Relaxed structures: PtCu

Films of PtCu with (100) faces were cut to different thicknesses. Each has the bulk's composition, and bare surfaces. Indices refer to the conventional cell of the ordered crystal (C2/m). On the cubic axes of the simpler crystal in which Cu and Pt aren't told apart, (100) is of the type {110}. The in-plane lattice was held at the bulk's, and all atoms relaxed.

PtCu (C2/m), relaxed in r2SCAN (VASP):
{"group": "C2/m", "cell": {"a": 8.469, "b": 3.835, "c": 5.307, "beta": 109.26}, "sites": [["Cu", "2d", 0, 0.5, 0.5], ["Cu", "4i", 0.1707, 0, 0.3366], ["Pt", "2b", 0, 0.5, 0], ["Pt", "4i", 0.1622, 0, 0.817]]}

PtCu (C2/m), relaxed in PBEsol (VASP):
{"group": "C2/m", "cell": {"a": 8.424, "b": 3.811, "c": 5.28, "beta": 109.47}, "sites": [["Cu", "2d", 0, 0.5, 0.5], ["Cu", "4i", 0.171, 0, 0.3371], ["Pt", "2b", 0, 0.5, 0], ["Pt", "4i", 0.1621, 0, 0.8186]]}

The (100) surface of PtCu (C2/m), 6.6 Å film, relaxed in r2SCAN (VASP):
10
Lattice="3.8357 0 0 0 5.3069 0 0 0 18.3677" pbc="T T F"
Pt 0 3.83 6.61
Cu 0 1.271 6.675
Cu 1.918 2.556 7.807
Pt 1.918 5.297 7.802
Cu 0 1.236 9.184
Pt 0 3.89 9.184
Pt 1.918 2.483 10.566
Cu 1.918 5.224 10.56
Cu 0 1.202 11.693
Pt 0 3.95 11.758

The (100) surface of PtCu (C2/m), 6.6 Å film, relaxed in PBEsol (VASP):
10
Lattice="3.8109 0 0 0 5.2799 0 0 0 18.3677" pbc="T T F"
Pt 0 3.826 6.617
Cu 0 1.272 6.69
Cu 1.905 2.545 7.817
Pt 1.905 5.263 7.815
Cu 0 1.23 9.184
Pt 0 3.87 9.184
Pt 1.905 2.477 10.553
Cu 1.905 5.195 10.551
Cu 0 1.188 11.678
Pt 0 3.914 11.75

The (100) surface of PtCu (C2/m), 10.6 Å film, relaxed in r2SCAN (VASP):
16
Lattice="3.8357 0 0 0 5.3069 0 0 0 22.3392" pbc="T T F"
Pt 0 3.847 6.575
Cu 0 1.273 6.668
Cu 1.918 2.57 7.774
Pt 1.918 5.301 7.811
Cu 0 1.226 9.191
Pt 0 3.899 9.182
Pt 1.918 2.448 10.485
Cu 1.918 5.189 10.519
Cu 0 1.174 11.82
Pt 0 3.915 11.854
Cu 1.918 5.136 13.148
Pt 1.918 2.464 13.157
Pt 0 1.062 14.528
Cu 0 3.792 14.566
Cu 1.918 5.09 15.671
Pt 1.918 2.515 15.764

The (100) surface of PtCu (C2/m), 10.6 Å film, relaxed in PBEsol (VASP):
16
Lattice="3.8109 0 0 0 5.2799 0 0 0 22.3392" pbc="T T F"
Pt 0 3.837 6.599
Cu 0 1.268 6.689
Cu 1.905 2.553 7.798
Pt 1.905 5.265 7.832
Cu 0 1.22 9.203
Pt 0 3.879 9.195
Pt 1.905 2.444 10.488
Cu 1.905 5.164 10.525
Cu 0 1.166 11.815
Pt 0 3.886 11.851
Pt 1.905 2.451 13.145
Cu 1.905 5.11 13.137
Pt 0 1.065 14.507
Cu 0 3.777 14.541
Cu 1.905 5.062 15.65
Pt 1.905 2.493 15.74

The (100) surface of PtCu (C2/m), 14.6 Å film, relaxed in r2SCAN (VASP):
22
Lattice="3.8357 0 0 0 5.3069 0 0 0 26.3106" pbc="T T F"
Cu 0 1.259 6.641
Pt 0 3.836 6.56
Cu 1.918 2.561 7.758
Pt 1.918 5.293 7.79
Cu 0 1.23 9.161
Pt 0 3.905 9.171
Pt 1.918 2.451 10.459
Cu 1.918 5.187 10.509
Cu 0 1.172 11.788
Pt 0 3.907 11.849
Pt 1.918 2.473 13.155
Cu 1.918 5.126 13.155
Pt 0 1.039 14.462
Cu 0 3.773 14.523
Cu 1.918 5.065 15.801
Pt 1.918 2.494 15.851
Pt 0 1.04 17.14
Cu 0 3.715 17.15
Pt 1.918 4.959 18.521
Cu 1.918 2.384 18.552
Cu 0 3.686 19.67
Pt 0 1.109 19.751

The (100) surface of PtCu (C2/m), 14.6 Å film, relaxed in PBEsol (VASP):
22
Lattice="3.8109 0 0 0 5.2799 0 0 0 26.3106" pbc="T T F"
Pt 0 3.837 6.598
Cu 0 1.268 6.685
Cu 1.905 2.553 7.795
Pt 1.905 5.264 7.829
Cu 0 1.224 9.197
Pt 0 3.886 9.196
Pt 1.905 2.449 10.477
Cu 1.905 5.165 10.529
Cu 0 1.162 11.8
Pt 0 3.877 11.857
Pt 1.905 2.46 13.155
Cu 1.905 5.1 13.155
Pt 0 1.043 14.454
Cu 0 3.758 14.51
Pt 1.905 2.471 15.834
Cu 1.905 5.035 15.782
Pt 0 1.034 17.115
Cu 0 3.696 17.114
Cu 1.905 2.367 18.515
Pt 1.905 4.935 18.482
Cu 0 3.652 19.626
Pt 0 1.083 19.713
